Y2PdMn3Al4 (P-4m2)

This crystal was modelled from Y2PdCu3Ga4 (P-4m2) by replacing Cu by Mn, then replacing Ga by Al.

We optimised the atoms and lattice with plane-wave r2SCAN in our DFT code, keeping the symmetry. For comparison we relaxed it with the hybrid HSE06 (our DFT code) and PBEsol (our DFT code).

Computing times, on virtual CPUs of a shared AMD EPYC server
Method | k-points | One run
r2SCAN (our DFT code) | 9×9×3 | 2.3 min on 1 CPU
PBEsol (our DFT code) | 9×9×3 | 91 s on 1 CPU
r2SCAN (our DFT code, second run) | 9×9×3 | 89 s on 1 CPU
HSE06 (our DFT code) | 9×9×3 | 1.9 min on 12 CPUs
HSE12 (our DFT code) | 9×9×3 | 4.1 min on 12 CPUs
PBEsol+DMFT (w2dynamics) | 8×8×4 | not given
One run is the wall time to compute the 10-atom cell from scratch, at fixed geometry with those k-points, plus any analysis of its bands, orbitals and charges, which differs between methods. DMFT's k-points and times are for primitive cells, which can have fewer atoms, and one run covers its bands and all the iterations of its loop.

r2SCAN: This metal's shear constants change too much with the k-mesh or smearing to give. r2SCAN tends to overstate a metal's moments. The formation energy's elemental references include antiferromagnetic fcc Mn. HSE06 tends to make a metal's bands too wide and its moments too large, so a GGA is often nearer to measurement. Bulk Y2PdMn3Al4 was computed with parallel spins. At its relaxed geometry under PBEsol, the lower of two antiparallel starts ends within 15 meV per magnetic atom, so the true order is left open. That test may not hold for r2SCAN, which finds much larger moments.

The crystal is tetragonal (P-4m2). Its primitive cell in POSCAR format:
Y2PdMn3Al4
1.0
4.1991 0 0
0 4.1991 0
0 0 10.7922
Mn Al Y Pd
3 4 2 1
Direct
0.5 0.5 0
0 0.5 0.6369
0.5 0 0.3631
0.5 0.5 0.5
0 0 0.5
0 0.5 0.868
0.5 0 0.132
0 0.5 0.2557
0.5 0 0.7443
0 0 0

At 0 K, PBEsol finds no imaginary vibration at the zone centre.

Method | Formation energy (eV/atom) | Spin moment per atom (μB) | Volume per atom (Å³) | Bulk modulus (GPa)
r2SCAN | −0.385 | 1.13 | 19.03 | 80
HSE06 | −0.373 | 1.24 | 19.67 | n/a
PBEsol | −0.217 | 0.86 | 17.73 | 86

It has no band gap in r2SCAN. It has none in HSE06 or HSE12 either. OFR2 in the program VASP has no result, as it failed a test of convergence. Dynamical mean-field theory (PBEsol+DMFT in w2dynamics; U = 6 eV and J = 0.76 eV on Mn d; U = 5.1 eV and J = 0.7 eV on Pd d) describes the paramagnet at 600 K. Such results depend on U and J. The paramagnet is a bad metal, in which d electrons of Mn scatter too strongly to form quasiparticles, so it has no mass enhancement. It has unscreened d moments of up to 3.3 μB.